Computed properties of B3AlN3Sb (Pm)

B3AlN3Sb was derived from Ga3AlN3P (Pm; itself made from GaN by substitution) by replacing P by Sb, then replacing Ga by B.

Structure relaxed by r2SCAN in the program VASP. Relaxed separately: PBEsol (VASP) and the machine-learned potential PET-MAD-S 1.6.

Computing times, on virtual CPUs of a shared AMD EPYC server
Method | k-points | One run
r2SCAN (VASP) | 8×12×6 | 3.2 min on 4 CPUs
PBEsol (VASP) | 8×12×6 | 4.5 min on 1 CPU
HSE06 (VASP) | 8×12×6 | 65 min on 16 CPUs
PET-MAD-S 1.6 | n/a | under 1 s on 1 CPU
One run is the wall time to compute the 8-atom cell from scratch, at fixed geometry with those k-points, plus any analysis of its bands, orbitals and charges, which differs between methods. HSE06 (VASP) takes its exact exchange from every second k-point along each axis.

A machine-learned potential finds that this structure, once disturbed, distorts and gains at least 104 meV per atom. The density of states is a broadened average over interpolated bands, and can be 20% or more from the value at the Fermi level itself.

{"space_group": "Pm (No. 6)", "abc_angstrom": [4.939, 2.789, 6.809], "angles": [90, 93.39, 90], "sites": [["N", "1b", 0.0708, 0.5, 0.871], ["N", "1a", 0.6436, 0, 0.7528], ["N", "1b", 0.6766, 0.5, 0.1245], ["Al", "1b", 0.4667, 0.5, 0.8548], ["Sb", "1a", 0.1896, 0, 0.3374], ["B", "1a", 0.919, 0, 0.8042], ["B", "1a", 0.558, 0, 0.1687], ["B", "1b", 0.9757, 0.5, 0.0865]]}

Property | Method and value
Formation energy (eV/atom) | r2SCAN gives −0.350, PBEsol gives −0.349, PET-MAD-S 1.6 gives −0.368
Volume per atom (Å³) | r2SCAN gives 11.70, PBEsol gives 11.24, PET-MAD-S 1.6 gives 11.89
Bulk modulus (GPa) | PET-MAD-S 1.6 gives 62
Density of states at E_F (states/eV per atom) | r2SCAN gives 0.14, PBEsol gives 0.15

It has no band gap in r2SCAN. It has none in HSE06 either.

At 0 K, PET-MAD-S 1.6 finds no imaginary vibration in a supercell of 64 atoms.